Computed properties of CoAl6Ge2 (P-6)

This crystal was modelled from CoAl6Ge2 (P-62m) by rearranging the Co and Ge atoms into a pattern of space group P-6.

Method
Structure relaxed by r2SCAN in the program VASP. Also run on that structure: the hybrid HSE06 (VASP). Relaxed separately: PBEsol (VASP) and the machine-learned potential MACE-MPA-0.

Computing times, on virtual CPUs of a shared Intel Xeon server
Method | k-points | One run
r2SCAN (VASP) | 6×6×9 | not given
r2SCAN (GPAW) | 6×6×9 | 2.9 min on 6 CPUs
PBEsol (VASP) | 6×6×9 | not given
SCAN (GPAW) | 6×6×9 | 4.9 min on 2 CPUs
HSE06 (VASP) | 6×6×8 | not given
M06-SX (VASP) | 6×6×8 | not given
MACE-MPA-0 | n/a | under 1 s on 1 CPU
PBEsol+DMFT (w2dynamics) | 10×6×6 | not given
One run is the wall time to compute the 9-atom cell from scratch, at fixed geometry with those k-points, plus any analysis of its bands, orbitals and charges, which differs between methods. HSE06 (VASP) takes its exact exchange from every second k-point along each axis. M06-SX (VASP) takes its exact exchange from every second k-point along each axis. DMFT's k-points and times are for primitive cells, which can have fewer atoms, and one run covers its bands and all the iterations of its loop.

The properties listed below are for a state with no moment on Co. HSE06 tends to make a metal's bands too wide and its moments too large, so a GGA is often nearer to measurement. The density of states is a broadened average over interpolated bands, and can be 20% or more from the value at the Fermi level itself.

Properties
Property | Method and value
Formation energy (eV/atom) | r2SCAN gives −0.027, PBEsol gives −0.101, MACE-MPA-0 gives −0.080
Volume per atom (Å³) | r2SCAN gives 16.29, PBEsol gives 16.20, MACE-MPA-0 gives 16.49
Density of states at E_F (states/eV per atom) | r2SCAN gives 0.27, HSE06 gives 0.21, PBEsol gives 0.33

It has no band gap in r2SCAN, and the states at the Fermi level are mainly Co d and Al p. It has none in HSE06 or M06-SX either. GAM in the program VASP has no result, as its relaxation didn't settle in 14 steps. Dynamical mean-field theory (PBEsol+DMFT in w2dynamics; U = 7.3 eV and J = 0.88 eV on Co d) describes the paramagnet at 600 K. Such results depend on U and J. The paramagnet is a Fermi liquid. It has a mass enhancement of 1.1 and no large unscreened d moment.

Stability
At 0 K, MACE-MPA-0 finds it unstable, with imaginary vibration at the zone centre (down to 76i cm⁻¹).

Structure
The crystal is hexagonal (P-6). Its primitive cell in POSCAR format:
CoAl6Ge2
1.0
3.3446 5.793 0
3.3446 -5.793 0
0 0 -3.7832
Al Ge Co
6 2 1
Direct
0.9259 0.554 0
0.6282 0.0741 0
0.446 0.3718 0
0.9855 0.2766 0.5
0.2911 0.0145 0.5
0.7234 0.7089 0.5
0 0 0
0.3333 0.6667 0.5
0.6667 0.3333 0.5